Crystal record: VSnTe4 (P3m1)

This crystal was derived from VSnSe4 (P3m1; itself made from SnS2 by substitution) by replacing Se by Te.

How was it computed?
We optimised the atoms and lattice with plane-wave PBE+D3(BJ), keeping the symmetry. We then ran r2SCAN on the result.

Computing times, on virtual CPUs of a shared Intel Xeon (Granite Rapids) server
Method | k-points | One run
PBE+D3(BJ) | 10×10×3 | 2 min on 2 CPUs
r2SCAN | 10×10×3 | 2.2 min on 2 CPUs
One run is the wall time to compute the 6-atom cell from scratch, at fixed geometry with those k-points, plus any analysis of its bands, orbitals and charges, which differs between methods.

A machine-learned potential finds that this structure, once disturbed, distorts and gains at least 17 meV per atom. The density of states is a broadened average over interpolated bands, and can be 20% or more from the value at the Fermi level itself. Bulk VSnTe4 was computed with parallel spins. At its relaxed geometry under PBE+D3(BJ), the lower of two antiparallel starts ends within 15 meV per magnetic atom, so the true order is left open.

Where are the atoms?
The crystal is trigonal (P3m1). Its primitive cell in JSON:
{"lattice_angstrom": [[3.9396, 0.0, 0.0], [-1.9698, 3.4118, 0.0], [0.0, 0.0, 12.3467]], "species": ["V", "Te", "Te", "Te", "Te", "Sn"], "fractional": [[0.3333, 0.6667, 0.6285], [0.6667, 0.3333, 0.7519], [0.3333, 0.6667, 0.2708], [0.0, 0.0, 0.9709], [0.0, 0.0, 0.5053], [0.6667, 0.3333, 0.1226]]}

What does the calculation predict?
Method | Formation energy (eV/atom) | Spin moment per atom (μB) | Volume per atom (Å³) | Density of states at E_F (states/eV per atom)
PBE+D3(BJ) | −0.135 | 0.25 | 27.66 | 0.75
r2SCAN | n/a | 0.27 | n/a | 0.65

It has no band gap in PBE+D3(BJ), and the states at the Fermi level are mainly V d and Te p.